Crystal record: Au2SnSb (Fd-3m)

Au2SnSb was derived from Au2SnSb (R-3m) by rearranging the Sn and Sb atoms into a pattern of space group Fd-3m.

How was it computed?
r2SCAN: meta-GGA DFT (VASP), gave the structure
PBEsol: plane-wave DFT (VASP), relaxed for itself
PET-OMAD-S: machine-learned potential, relaxed for itself

Computing times, on virtual CPUs of a shared Intel Xeon server
Method | k-points | One run
r2SCAN (VASP) | 5×5×5 | not given
r2SCAN (GPAW) | 5×5×5 | 20 min on 8 CPUs
PBEsol (VASP) | 5×5×5 | not given
MS-PBEl (VASP) | 5×5×5 | not given
PET-OMAD-S | n/a | under 1 s on 1 CPU
One run is the wall time to compute the 16-atom cell from scratch, at fixed geometry with those k-points, plus any analysis of its bands, orbitals and charges, which differs between methods.

A machine-learned potential finds that this structure, once disturbed, distorts and gains at least 33 meV per atom. The density of states is a broadened average over interpolated bands, and can be 20% or more from the value at the Fermi level itself. A review of the runs doubts the density of states from PBEsol (VASP), r2SCAN (VASP) and MS-PBEl (VASP), as the k-mesh, or the interpolation on it, may be too coarse.

Where are the atoms?
The crystal is cubic, Fd-3m (No. 227, origin choice 1), with a = 11.391 Å. Its sites are Sn 16d (0.1250, 0.1250, 0.6250); Sb 16c (0.1250, 0.1250, 0.1250); Au 32e (0.1254, 0.1254, 0.3746).

What is known of its stability?
At 0 K, PET-OMAD-S finds no imaginary vibration at the zone centre.

What does the calculation predict?
Method | Formation energy (eV/atom) | Volume per atom (Å³) | Bulk modulus (GPa) | Density of states within 0.4 eV of E_F (states/eV per atom)
r2SCAN | −0.066 | 23.09 | n/a | 0.40
PBEsol | −0.105 | 22.54 | n/a | 0.41
PET-OMAD-S | −0.045 | 22.56 | 90 | n/a

It has no band gap in r2SCAN. With 7×7×7 k-points in place of 5×5×5, r2SCAN gives a density of states within 0.4 eV of E_F of 0.44 states/eV per atom.